Relaxed structures from a DFT study of S on P's site in AlP (F-43m)

They can include metastable forms and reference structures, such as a clean host or a free molecule. Learned potentials proposed many of the starting structures, and made any amorphous part.

A periodic cell (Al27P26S, charge +1), relaxed in r2SCAN:
54
Lattice="-8.2175 0 8.2175 0 8.2175 8.2175 -8.2175 8.2175 0" pbc="T T T"
Al -2.736 5.476 2.747
Al -0.037 2.784 2.778
Al -5.434 8.178 2.78
P -4.108 4.106 4.105
P -6.858 6.852 4.105
P -9.58 9.578 4.103
Al -2.736 2.744 5.478
Al -10.955 5.482 5.477
Al -5.466 5.476 5.477
Al -0.006 5.477 5.478
Al -8.211 8.221 5.492
Al -2.735 8.204 5.479
Al -5.477 10.955 5.494
P -6.863 4.111 6.847
P -9.589 6.853 6.844
P -9.582 12.324 6.849
P -4.109 6.851 6.851
P -12.328 9.578 6.851
P -6.844 9.59 6.852
Al -5.438 2.782 8.177
Al -8.214 5.497 8.217
Al -2.735 5.477 8.209
Al -10.941 8.222 8.221
Al -5.477 8.218 8.22
Al -0.034 8.183 8.178
Al -8.213 10.954 8.219
Al -2.753 10.955 8.217
Al -5.479 13.682 8.22
P -9.584 4.111 9.569
P -12.326 6.852 9.574
P -6.845 6.854 9.586
S -15.062 9.58 9.587
P -9.579 9.589 9.587
P -4.111 9.59 9.585
P -12.324 12.327 9.602
P -6.845 12.323 9.586
P -9.58 15.071 9.598
Al -5.476 5.494 10.955
Al -8.213 8.218 10.954
Al -2.75 8.221 10.952
Al -10.938 10.954 10.954
Al -5.478 10.953 10.954
Al -8.211 13.681 10.952
P -9.581 6.851 12.322
P -12.324 9.604 12.326
P -6.848 9.589 12.32
P -15.047 12.327 12.325
P -9.588 12.334 12.327
P -12.322 15.07 12.327
Al -5.479 8.222 13.681
Al -8.214 10.956 13.677
P -9.583 9.605 15.065
P -12.322 12.334 15.062
P -15.05 15.071 15.068

A periodic cell (Al27P26S, charge -1), relaxed in r2SCAN:
54
Lattice="-8.2175 0 8.2175 0 8.2175 8.2175 -8.2175 8.2175 0" pbc="T T T"
Al -5.472 5.473 0.001
Al -5.462 2.731 2.749
Al -10.955 8.215 2.746
Al -0.057 2.774 2.782
Al -2.733 5.472 2.754
Al -5.416 8.168 2.792
P -4.1 4.112 4.116
P -6.85 6.851 4.112
P -9.579 9.59 4.097
Al -5.452 5.472 5.486
Al -0.017 5.475 5.471
Al -13.679 8.219 5.478
Al -8.229 8.219 5.478
Al -2.736 8.194 5.478
Al -10.953 10.945 5.479
P -9.594 6.86 6.834
P -6.85 9.589 6.846
P -9.589 12.332 6.838
P -6.859 4.111 6.851
P -4.114 6.861 6.859
P -12.329 9.591 6.856
Al -5.416 2.775 8.172
Al -8.231 5.484 8.204
Al -2.741 5.472 8.203
Al -10.954 8.215 8.209
Al -5.471 8.223 8.223
Al -0.051 8.176 8.171
Al -8.228 10.951 8.207
P -9.583 4.118 9.566
P -6.845 6.847 9.586
P -12.322 6.853 9.584
S -15.063 9.572 9.587
P -9.589 9.592 9.577
P -4.1 9.593 9.593
P -12.324 12.334 9.602
P -6.845 12.321 9.587
P -9.584 15.071 9.586
Al -8.219 8.223 10.95
Al -10.947 10.956 10.959
Al -13.678 13.701 10.969
Al -8.219 13.691 10.954
P -9.576 6.86 12.312
P -12.32 9.61 12.337
P -6.844 9.589 12.328
P -15.053 12.327 12.321
P -9.582 12.338 12.315
P -12.315 15.076 12.338
Al -13.686 10.961 13.708
Al -8.223 10.962 13.683
Al -10.954 13.686 13.695
P -9.587 9.611 15.053
P -12.329 12.339 15.073
P -15.06 15.072 15.065
Al -10.961 10.959 16.429

A periodic cell (Al27P26S, atomic moments summing to 0.1 μB), relaxed in r2SCAN:
54
Lattice="-8.2175 0 8.2175 0 8.2175 8.2175 -8.2175 8.2175 0" pbc="T T T"
Al -2.741 0.001 2.741
Al -5.469 2.735 2.743
Al -0.047 2.776 2.779
Al -2.735 5.474 2.75
Al -5.425 8.174 2.786
P -4.104 4.11 4.112
P -6.854 6.852 4.107
P -9.578 9.586 4.1
Al -5.47 0.003 5.472
Al -10.954 5.477 5.478
Al -5.461 5.474 5.482
Al -0.011 5.475 5.474
Al -8.221 8.221 5.484
Al -2.736 8.2 5.478
Al -10.953 10.952 5.478
Al -5.474 10.957 5.492
P -6.86 4.11 6.85
P -9.589 6.857 6.84
P -6.847 9.589 6.849
P -9.586 12.329 6.843
P -4.11 6.854 6.854
P -12.33 9.586 6.854
Al -5.427 2.776 8.176
Al -8.222 5.489 8.211
Al -2.737 5.474 8.207
Al -10.948 8.219 8.214
Al -5.473 8.22 8.22
Al -0.045 8.178 8.173
Al -8.221 10.953 8.213
Al -2.748 10.958 8.216
Al -5.476 13.687 8.22
P -9.583 4.114 9.569
P -12.325 6.853 9.579
P -6.845 6.852 9.586
S -15.062 9.577 9.588
P -9.584 9.59 9.583
P -4.106 9.591 9.589
P -12.325 12.33 9.601
P -6.845 12.322 9.586
P -9.581 15.071 9.593
Al -8.216 8.22 10.953
Al -10.943 10.956 10.956
Al -13.687 13.705 10.961
Al -8.215 13.686 10.953
P -9.58 6.855 12.319
P -12.322 9.607 12.331
P -6.845 9.589 12.324
P -15.051 12.326 12.323
P -9.585 12.337 12.32
P -12.32 15.072 12.331
Al -8.218 10.959 13.681
P -9.586 9.608 15.059
P -12.326 12.336 15.068
P -15.056 15.071 15.066

A periodic cell (Al64P63S, charge +1), relaxed in r2SCAN:
128
Lattice="-10.9567 0 10.9567 0 10.9567 10.9567 -10.9567 10.9567 0" pbc="T T T"
Al -5.481 5.478 0.003
Al -5.484 2.742 2.741
Al -8.215 5.473 2.742
Al -2.741 5.48 2.745
Al -5.478 8.216 2.746
Al -0.04 2.781 2.778
Al -8.176 10.917 2.781
P -4.108 4.109 4.108
P -6.848 6.848 4.108
P -9.601 9.595 4.1
P -12.317 12.314 4.099
Al -5.48 0.005 5.476
Al -8.215 2.743 5.472
Al -2.74 2.744 5.478
Al -10.954 5.478 5.476
Al -5.477 5.478 5.48
Al -0.006 5.48 5.48
Al -13.697 8.219 5.479
Al -8.211 8.216 5.479
Al -2.74 8.215 5.48
Al -5.476 10.949 5.48
Al -10.954 10.959 5.496
Al -8.219 13.695 5.499
P -6.849 4.109 6.848
P -9.587 6.85 6.848
P -4.108 6.846 6.848
P -12.327 9.588 6.849
P -6.848 9.587 6.847
P -15.065 12.328 6.848
P -12.326 15.065 6.846
P -9.587 12.327 6.857
Al -5.478 2.744 8.217
Al -13.697 5.481 8.216
Al -8.212 5.48 8.216
Al -2.74 5.478 8.217
Al -16.435 8.22 8.217
Al -10.954 8.221 8.219
Al -5.476 8.215 8.216
Al -0.006 8.216 8.217
Al -2.741 10.95 8.216
Al -13.694 10.961 8.219
Al -8.214 10.954 8.223
Al -10.96 13.699 8.223
Al -5.48 13.693 8.22
Al -8.22 16.434 8.22
P -9.602 4.103 9.593
P -6.848 6.847 9.587
P -12.328 6.851 9.586
P -15.065 9.589 9.586
P -9.587 9.59 9.588
P -4.107 9.587 9.587
P -17.814 12.314 9.596
P -12.325 12.327 9.588
P -6.848 12.328 9.588
P -15.067 15.066 9.588
P -9.587 15.066 9.588
P -12.326 17.806 9.588
Al -8.18 2.781 10.917
Al -0.04 10.919 10.916
Al -10.955 5.498 10.958
Al -5.477 5.48 10.951
Al -13.694 8.221 10.959
Al -8.214 8.223 10.953
Al -2.739 8.216 10.951
Al -16.418 10.959 10.959
Al -10.955 10.958 10.958
Al -5.484 10.953 10.953
Al -13.69 13.699 10.954
Al -8.219 13.694 10.958
Al -2.76 13.695 10.957
Al -10.96 16.429 10.954
Al -8.22 19.155 10.958
P -12.32 4.103 12.311
P -15.066 6.85 12.326
P -9.587 6.859 12.326
P -17.813 9.595 12.313
P -12.326 9.59 12.326
P -6.849 9.589 12.326
S -20.543 12.323 12.327
P -15.057 12.327 12.326
P -9.587 12.328 12.326
P -4.119 12.327 12.325
P -17.812 15.059 12.34
P -12.326 15.066 12.327
P -6.849 15.066 12.325
P -15.065 17.806 12.326
P -9.588 17.796 12.326
P -12.318 20.553 12.339
Al -8.219 5.498 13.694
Al -10.96 8.223 13.699
Al -5.48 8.22 13.693
Al -13.691 10.954 13.699
Al -8.219 10.958 13.694
Al -2.758 10.959 13.693
Al -16.415 13.695 13.695
Al -10.956 13.694 13.694
Al -13.694 16.434 13.693
Al -10.955 19.155 13.694
P -12.326 6.847 15.065
P -15.066 9.587 15.066
P -9.587 9.59 15.064
P -17.811 12.342 15.06
P -12.326 12.328 15.065
P -6.85 12.327 15.063
P -20.53 15.059 15.058
P -15.064 15.069 15.067
P -9.588 15.066 15.064
P -17.804 17.808 15.066
P -12.328 17.805 15.067
P -15.067 20.545 15.066
Al -8.221 8.221 16.433
Al -10.961 10.953 16.429
Al -13.694 13.694 16.433
Al -16.434 16.438 16.436
P -12.326 9.588 17.806
P -15.066 12.328 17.804
P -9.588 12.327 17.794
P -17.803 15.069 17.806
P -12.328 15.069 17.802
P -20.543 17.806 17.805
P -15.066 17.808 17.804
P -17.804 20.545 17.802
Al -8.22 10.959 19.155
Al -10.956 13.695 19.153
P -12.32 12.342 20.55
P -15.067 15.069 20.541
P -17.803 17.805 20.542
P -20.531 20.553 20.551

A periodic cell (Al27P26S, charge +1), relaxed in HSE06:
54
Lattice="-8.2175 0 8.2175 0 8.2175 8.2175 -8.2175 8.2175 0" pbc="T T T"
Al -2.736 5.476 2.747
Al -0.037 2.784 2.778
Al -5.434 8.178 2.78
P -4.108 4.106 4.105
P -6.858 6.852 4.105
P -9.58 9.578 4.103
Al -2.736 2.744 5.478
Al -10.955 5.482 5.477
Al -5.466 5.476 5.477
Al -0.006 5.477 5.478
Al -8.211 8.221 5.492
Al -2.735 8.204 5.479
Al -5.477 10.955 5.494
P -6.863 4.111 6.847
P -9.589 6.853 6.844
P -9.582 12.324 6.849
P -4.109 6.851 6.851
P -12.328 9.578 6.851
P -6.844 9.59 6.852
Al -5.438 2.782 8.177
Al -8.214 5.497 8.217
Al -2.735 5.477 8.209
Al -10.941 8.222 8.221
Al -5.477 8.218 8.22
Al -0.034 8.183 8.178
Al -8.213 10.954 8.219
Al -2.753 10.955 8.217
Al -5.479 13.682 8.22
P -9.584 4.111 9.569
P -12.326 6.852 9.574
P -6.845 6.854 9.586
S -15.062 9.58 9.587
P -9.579 9.589 9.587
P -4.111 9.59 9.585
P -12.324 12.327 9.602
P -6.845 12.323 9.586
P -9.58 15.071 9.598
Al -5.476 5.494 10.955
Al -8.213 8.218 10.954
Al -2.75 8.221 10.952
Al -10.938 10.954 10.954
Al -5.478 10.953 10.954
Al -8.211 13.681 10.952
P -9.581 6.851 12.322
P -12.324 9.604 12.326
P -6.848 9.589 12.32
P -15.047 12.327 12.325
P -9.588 12.334 12.327
P -12.322 15.07 12.327
Al -5.479 8.222 13.681
Al -8.214 10.956 13.677
P -9.583 9.605 15.065
P -12.322 12.334 15.062
P -15.05 15.071 15.068

A periodic cell (Al27P26S, net moment 1 μB), relaxed in HSE06:
54
Lattice="-8.2175 0 8.2175 0 8.2175 8.2175 -8.2175 8.2175 0" pbc="T T T"
Al -2.741 0.001 2.741
Al -5.469 2.735 2.743
Al -0.047 2.776 2.779
Al -2.735 5.474 2.75
Al -5.425 8.174 2.786
P -4.104 4.11 4.112
P -6.854 6.852 4.107
P -9.578 9.586 4.1
Al -5.47 0.003 5.472
Al -10.954 5.477 5.478
Al -5.461 5.474 5.482
Al -0.011 5.475 5.474
Al -8.221 8.221 5.484
Al -2.736 8.2 5.478
Al -10.953 10.952 5.478
Al -5.474 10.957 5.492
P -6.86 4.11 6.85
P -9.589 6.857 6.84
P -6.847 9.589 6.849
P -9.586 12.329 6.843
P -4.11 6.854 6.854
P -12.33 9.586 6.854
Al -5.427 2.776 8.176
Al -8.222 5.489 8.211
Al -2.737 5.474 8.207
Al -10.948 8.219 8.214
Al -5.473 8.22 8.22
Al -0.045 8.178 8.173
Al -8.221 10.953 8.213
Al -2.748 10.958 8.216
Al -5.476 13.687 8.22
P -9.583 4.114 9.569
P -12.325 6.853 9.579
P -6.845 6.852 9.586
S -15.062 9.577 9.588
P -9.584 9.59 9.583
P -4.106 9.591 9.589
P -12.325 12.33 9.601
P -6.845 12.322 9.586
P -9.581 15.071 9.593
Al -8.216 8.22 10.953
Al -10.943 10.956 10.956
Al -13.687 13.705 10.961
Al -8.215 13.686 10.953
P -9.58 6.855 12.319
P -12.322 9.607 12.331
P -6.845 9.589 12.324
P -15.051 12.326 12.323
P -9.585 12.337 12.32
P -12.32 15.072 12.331
Al -8.218 10.959 13.681
P -9.586 9.608 15.059
P -12.326 12.336 15.068
P -15.056 15.071 15.066

A periodic cell (Al27P26S, charge -1), relaxed in HSE06:
54
Lattice="-8.2175 0 8.2175 0 8.2175 8.2175 -8.2175 8.2175 0" pbc="T T T"
Al -5.472 5.473 0.001
Al -5.462 2.731 2.749
Al -10.955 8.215 2.746
Al -0.057 2.774 2.782
Al -2.733 5.472 2.754
Al -5.416 8.168 2.792
P -4.1 4.112 4.116
P -6.85 6.851 4.112
P -9.579 9.59 4.097
Al -5.452 5.472 5.486
Al -0.017 5.475 5.471
Al -13.679 8.219 5.478
Al -8.229 8.219 5.478
Al -2.736 8.194 5.478
Al -10.953 10.945 5.479
P -9.594 6.86 6.834
P -6.85 9.589 6.846
P -9.589 12.332 6.838
P -6.859 4.111 6.851
P -4.114 6.861 6.859
P -12.329 9.591 6.856
Al -5.416 2.775 8.172
Al -8.231 5.484 8.204
Al -2.741 5.472 8.203
Al -10.954 8.215 8.209
Al -5.471 8.223 8.223
Al -0.051 8.176 8.171
Al -8.228 10.951 8.207
P -9.583 4.118 9.566
P -6.845 6.847 9.586
P -12.322 6.853 9.584
S -15.063 9.572 9.587
P -9.589 9.592 9.577
P -4.1 9.593 9.593
P -12.324 12.334 9.602
P -6.845 12.321 9.587
P -9.584 15.071 9.586
Al -8.219 8.223 10.95
Al -10.947 10.956 10.959
Al -13.678 13.701 10.969
Al -8.219 13.691 10.954
P -9.576 6.86 12.312
P -12.32 9.61 12.337
P -6.844 9.589 12.328
P -15.053 12.327 12.321
P -9.582 12.338 12.315
P -12.315 15.076 12.338
Al -13.686 10.961 13.708
Al -8.223 10.962 13.683
Al -10.954 13.686 13.695
P -9.587 9.611 15.053
P -12.329 12.339 15.073
P -15.06 15.072 15.065
Al -10.961 10.959 16.429

A periodic cell (Al27P26S, charge +1), relaxed in DD-RSH-CAM:
54
Lattice="-8.2175 0 8.2175 0 8.2175 8.2175 -8.2175 8.2175 0" pbc="T T T"
Al -2.736 5.476 2.747
Al -0.037 2.784 2.778
Al -5.434 8.178 2.78
P -4.108 4.106 4.105
P -6.858 6.852 4.105
P -9.58 9.578 4.103
Al -2.736 2.744 5.478
Al -10.955 5.482 5.477
Al -5.466 5.476 5.477
Al -0.006 5.477 5.478
Al -8.211 8.221 5.492
Al -2.735 8.204 5.479
Al -5.477 10.955 5.494
P -6.863 4.111 6.847
P -9.589 6.853 6.844
P -9.582 12.324 6.849
P -4.109 6.851 6.851
P -12.328 9.578 6.851
P -6.844 9.59 6.852
Al -5.438 2.782 8.177
Al -8.214 5.497 8.217
Al -2.735 5.477 8.209
Al -10.941 8.222 8.221
Al -5.477 8.218 8.22
Al -0.034 8.183 8.178
Al -8.213 10.954 8.219
Al -2.753 10.955 8.217
Al -5.479 13.682 8.22
P -9.584 4.111 9.569
P -12.326 6.852 9.574
P -6.845 6.854 9.586
S -15.062 9.58 9.587
P -9.579 9.589 9.587
P -4.111 9.59 9.585
P -12.324 12.327 9.602
P -6.845 12.323 9.586
P -9.58 15.071 9.598
Al -5.476 5.494 10.955
Al -8.213 8.218 10.954
Al -2.75 8.221 10.952
Al -10.938 10.954 10.954
Al -5.478 10.953 10.954
Al -8.211 13.681 10.952
P -9.581 6.851 12.322
P -12.324 9.604 12.326
P -6.848 9.589 12.32
P -15.047 12.327 12.325
P -9.588 12.334 12.327
P -12.322 15.07 12.327
Al -5.479 8.222 13.681
Al -8.214 10.956 13.677
P -9.583 9.605 15.065
P -12.322 12.334 15.062
P -15.05 15.071 15.068

A periodic cell (Al27P26S, net moment 1 μB), relaxed in DD-RSH-CAM:
54
Lattice="-8.2175 0 8.2175 0 8.2175 8.2175 -8.2175 8.2175 0" pbc="T T T"
Al -2.741 0.001 2.741
Al -5.469 2.735 2.743
Al -0.047 2.776 2.779
Al -2.735 5.474 2.75
Al -5.425 8.174 2.786
P -4.104 4.11 4.112
P -6.854 6.852 4.107
P -9.578 9.586 4.1
Al -5.47 0.003 5.472
Al -10.954 5.477 5.478
Al -5.461 5.474 5.482
Al -0.011 5.475 5.474
Al -8.221 8.221 5.484
Al -2.736 8.2 5.478
Al -10.953 10.952 5.478
Al -5.474 10.957 5.492
P -6.86 4.11 6.85
P -9.589 6.857 6.84
P -6.847 9.589 6.849
P -9.586 12.329 6.843
P -4.11 6.854 6.854
P -12.33 9.586 6.854
Al -5.427 2.776 8.176
Al -8.222 5.489 8.211
Al -2.737 5.474 8.207
Al -10.948 8.219 8.214
Al -5.473 8.22 8.22
Al -0.045 8.178 8.173
Al -8.221 10.953 8.213
Al -2.748 10.958 8.216
Al -5.476 13.687 8.22
P -9.583 4.114 9.569
P -12.325 6.853 9.579
P -6.845 6.852 9.586
S -15.062 9.577 9.588
P -9.584 9.59 9.583
P -4.106 9.591 9.589
P -12.325 12.33 9.601
P -6.845 12.322 9.586
P -9.581 15.071 9.593
Al -8.216 8.22 10.953
Al -10.943 10.956 10.956
Al -13.687 13.705 10.961
Al -8.215 13.686 10.953
P -9.58 6.855 12.319
P -12.322 9.607 12.331
P -6.845 9.589 12.324
P -15.051 12.326 12.323
P -9.585 12.337 12.32
P -12.32 15.072 12.331
Al -8.218 10.959 13.681
P -9.586 9.608 15.059
P -12.326 12.336 15.068
P -15.056 15.071 15.066

A periodic cell (Al27P26S, charge -1), relaxed in DD-RSH-CAM:
54
Lattice="-8.2175 0 8.2175 0 8.2175 8.2175 -8.2175 8.2175 0" pbc="T T T"
Al -5.472 5.473 0.001
Al -5.462 2.731 2.749
Al -10.955 8.215 2.746
Al -0.057 2.774 2.782
Al -2.733 5.472 2.754
Al -5.416 8.168 2.792
P -4.1 4.112 4.116
P -6.85 6.851 4.112
P -9.579 9.59 4.097
Al -5.452 5.472 5.486
Al -0.017 5.475 5.471
Al -13.679 8.219 5.478
Al -8.229 8.219 5.478
Al -2.736 8.194 5.478
Al -10.953 10.945 5.479
P -9.594 6.86 6.834
P -6.85 9.589 6.846
P -9.589 12.332 6.838
P -6.859 4.111 6.851
P -4.114 6.861 6.859
P -12.329 9.591 6.856
Al -5.416 2.775 8.172
Al -8.231 5.484 8.204
Al -2.741 5.472 8.203
Al -10.954 8.215 8.209
Al -5.471 8.223 8.223
Al -0.051 8.176 8.171
Al -8.228 10.951 8.207
P -9.583 4.118 9.566
P -6.845 6.847 9.586
P -12.322 6.853 9.584
S -15.063 9.572 9.587
P -9.589 9.592 9.577
P -4.1 9.593 9.593
P -12.324 12.334 9.602
P -6.845 12.321 9.587
P -9.584 15.071 9.586
Al -8.219 8.223 10.95
Al -10.947 10.956 10.959
Al -13.678 13.701 10.969
Al -8.219 13.691 10.954
P -9.576 6.86 12.312
P -12.32 9.61 12.337
P -6.844 9.589 12.328
P -15.053 12.327 12.321
P -9.582 12.338 12.315
P -12.315 15.076 12.338
Al -13.686 10.961 13.708
Al -8.223 10.962 13.683
Al -10.954 13.686 13.695
P -9.587 9.611 15.053
P -12.329 12.339 15.073
P -15.06 15.072 15.065
Al -10.961 10.959 16.429
